Hexagonal Zr6MnInBi from first principles

Zr6MnInBi was modelled from Zr6MnIn2 (P-62m) by replacing 50% of the In by Bi in an ordered pattern.

Method
We optimised the atoms and lattice with plane-wave PBEsol in GPAW, keeping the symmetry. We then ran the hybrid HSE06 (VASP) on the result. For comparison we relaxed it with the machine-learned potential PET-OMat-S and r2SCAN (VASP).

Computing times, on virtual CPUs of a shared Intel Xeon server
Method | k-points | One run
PBEsol (GPAW) | 5×5×10 | 3.1 min on 6 CPUs
r2SCAN (VASP) | 5×5×10 | not given
r2SCAN-L (VASP) | 5×5×10 | not given
HSE06 (VASP) | 6×6×10 | not given
PET-OMat-S | n/a | under 1 s on 1 CPU
One run is the wall time to compute the 9-atom cell from scratch, at fixed geometry with those k-points, plus any analysis of its bands, orbitals and charges, which differs between methods. HSE06 (VASP) takes its exact exchange from every second k-point along each axis.

The properties listed below are for a state with no moment on Mn. The formation energy's elemental references include antiferromagnetic fcc Mn. HSE06 tends to make a metal's bands too wide and its moments too large, so a GGA is often nearer to measurement. The density of states is a broadened average over interpolated bands, and can be 20% or more from the value at the Fermi level itself.

Structure
{"space_group": "P-6 (No. 174)", "abc_angstrom": [7.902, 7.902, 3.51], "angles": [90, 90, 120], "sites": [["Mn", "1a", 0, 0, 0], ["Zr", "3j", 0.6151, 0.0013, 0], ["Zr", "3k", 0.0037, 0.2423, 0.5], ["Bi", "1f", 0.6667, 0.3333, 0.5], ["In", "1d", 0.3333, 0.6667, 0.5]]}

Stability
At 0 K, PET-OMat-S finds no imaginary vibration in a supercell of 18 atoms. Its PBEsol energy of mixing from Zr6MnIn2 and Zr6MnBi2 in the P-62m structure is +3 meV/atom.

Properties
Property | Method and value
Formation energy (eV/atom) | PBEsol gives −0.303, PET-OMat-S gives −0.261, r2SCAN gives −0.250
Volume per atom (Å³) | PBEsol gives 21.09, PET-OMat-S gives 22.05, r2SCAN gives 21.93
Bulk modulus (GPa) | PET-OMat-S gives 92
Density of states within 0.4 eV of E_F (states/eV per atom) | PBEsol gives 1.05, HSE06 gives 0.74, r2SCAN gives 1.01

It has no band gap in PBEsol, and the states at the Fermi level are mainly Zr d and Mn d. It has none in HSE06 either.